Computed properties of W4Cr3 (C2/m)

W4Cr3 was built from W4Mo3 (C2/m; itself made from W by substitution) by replacing Mo by Cr.

Method
Structure relaxed by PBEsol in the program VASP. Also run on that structure: r2SCAN (VASP). Relaxed separately: the machine-learned potential MACE-MPA-0.

Computing times, on virtual CPUs of a shared server
Method | k-points | One run
PBEsol (VASP) | 9×9×7 | 2.9 min on 6 CPUs
r2SCAN (VASP) | 9×9×7 | 5.7 min on 4 CPUs
MACE-MPA-0 | n/a | under 1 s on 1 CPU
One run is the wall time to compute the 7-atom cell from scratch, at fixed geometry with those k-points, plus any analysis of its bands, orbitals and charges, which differs between methods.

The density of states is a broadened average over interpolated bands, and can be 20% or more from the value at the Fermi level itself. The properties listed below are for a state with no moment on Cr.

Structure
The crystal is monoclinic (C2/m). Its primitive cell in extended XYZ format, in Å:
7
Lattice="-0.4384 -2.1583 -4.4931 -0.4384 2.1583 -4.4931 5.0359 0 -0.0223" pbc="T T T"
Cr 2.788 0 -8.363
Cr 1.371 0 -0.646
Cr -0.438 0 -4.493
W 4.153 0 -1.912
W 1.846 0 -3.23
W 2.313 0 -5.778
W 0.006 0 -7.096

Properties
Formation energy (eV/atom): PBEsol gives 0.115, MACE-MPA-0 gives 0.104
Volume per atom (Å³): PBEsol gives 13.96, MACE-MPA-0 gives 14.38
Bulk modulus (GPa): MACE-MPA-0 gives 306
Density of states at E_F (states/eV per atom): PBEsol gives 0.67, r2SCAN gives 0.58

It has no band gap in PBEsol, and the states at the Fermi level are mainly Cr d and W d.

Stability
At 0 K, MACE-MPA-0 finds no imaginary vibration in a supercell of 56 atoms. In PBEsol it is unstable against its elements.